Crystal record: Fe2MnNi4 (Imm2)

Fe2MnNi4 was modelled from Fe2PtNi4 (Imm2; itself made from Ni by substitution) by replacing Pt by Mn.

We optimised the atoms and lattice with plane-wave PBEsol, keeping the symmetry. We then ran the hybrid HSE06 on the result. For comparison we relaxed it with the machine-learned potential PET-OMat-S and r2SCAN.

Computing times, on virtual CPUs of a shared AMD EPYC server
Method | k-points | One run
PBEsol | 14×14×14 | 4.3 min on 2 CPUs
r2SCAN | 14×14×14 | 1.7 min on 4 CPUs
HISS | 11×11×11 | 3.5 min on 16 CPUs
HSE06 | 11×11×11 | 2.8 min on 16 CPUs
PET-OMat-S | n/a | under 1 s on 1 CPU
One run is the wall time to compute the 7-atom cell from scratch, at fixed geometry with those k-points, plus any analysis of its bands, orbitals and charges, which differs between methods.

The formation energy's elemental references include antiferromagnetic fcc Mn. HSE06 tends to make a metal's bands too wide and its moments too large, so a GGA is often nearer to measurement. The density of states is a broadened average over interpolated bands, and can be 20% or more from the value at the Fermi level itself. The spins were started parallel, and another order may lie lower.

{"space_group": "Imm2 (No. 44)", "abc_angstrom": [2.456, 3.504, 17.19], "angles": [90, 90, 90], "sites": [["Fe", "2a", 0, 0, 0.7135], ["Fe", "2a", 0, 0, 0.8572], ["Ni", "2a", 0, 0, 0.0005], ["Ni", "2a", 0, 0, 0.5709], ["Ni", "2a", 0, 0, 0.2858], ["Ni", "2a", 0, 0, 0.4284], ["Mn", "2a", 0, 0, 0.1438]]}

At 0 K, PET-OMat-S finds no imaginary vibration in a supercell of 56 atoms.

Property | Method and value
Formation energy (eV/atom) | PET-OMat-S gives −0.015
Spin moment per atom (μB) | HSE06 gives 1.82, r2SCAN gives 1.74
Volume per atom (Å³) | PET-OMat-S gives 11.04
Bulk modulus (GPa) | PET-OMat-S gives 140
Density of states at E_F (states/eV per atom) | HSE06 gives 0.31, r2SCAN gives 0.77